Crystal record: HfZr2TiC2N2 (Cm)

HfZr2TiC2N2 was derived from HfZr2TiN4 (Cm; itself made from ZrN by substitution) by making a 1 + 1 superlattice of N and C (100) planes (on the ordered crystal's own axes).

We optimised the atoms and lattice with plane-wave r2SCAN in VASP, keeping the symmetry. For comparison we relaxed it with PBEsol (Quantum ESPRESSO) and the machine-learned potential SevenNet-l3i5.

Computing times, on virtual CPUs of a shared Intel Xeon server
Method | k-points | One run
r2SCAN (VASP) | 13×13×8 | not given
r2SCAN (GPAW) | 13×13×8 | 31 min on 8 CPUs
PBEsol (Quantum ESPRESSO) | 13×13×8 | not given
rSCAN (VASP) | 13×13×8 | not given
SevenNet-l3i5 | n/a | under 1 s on 1 CPU
One run is the wall time to compute the 8-atom cell from scratch, at fixed geometry with those k-points, plus any analysis of its bands, orbitals and charges, which differs between methods.

The formation energy's elemental references include diamond-cubic C. The density of states is a broadened average over interpolated bands, and can be 20% or more from the value at the Fermi level itself.

data_HfZr2TiC2N2
_symmetry_space_group_name_H-M 'Cm'
_symmetry_Int_Tables_number 8
_cell_length_a 10.69
_cell_length_b 3.221
_cell_length_c 5.576
_cell_angle_alpha 90
_cell_angle_beta 99.99
_cell_angle_gamma 90
loop_
_atom_site_label
_atom_site_fract_x
_atom_site_fract_y
_atom_site_fract_z
C1 0.0004 0 0.0104
N1 0.2491 0 0.7478
C2 0.5049 0 0.4912
N2 0.749 0 0.2517
Ti1 0.1186 0 0.3721
Zr1 0.6257 0 0.8759
Zr2 0.8759 0 0.6224
Hf1 0.3764 0 0.1284

At 0 K, SevenNet-l3i5 finds no imaginary vibration in a supercell of 16 atoms.

Method | Formation energy (eV/atom) | Volume per atom (Å³) | Bulk modulus (GPa) | Density of states within 0.4 eV of E_F (states/eV per atom)
r2SCAN | −1.555 | 11.82 | n/a | 0.26
PBEsol | −1.460 | 11.55 | n/a | 0.27
SevenNet-l3i5 | −1.345 | 11.96 | 230 | n/a

It has no band gap in r2SCAN, and the states at the Fermi level are mainly Ti d and Zr d.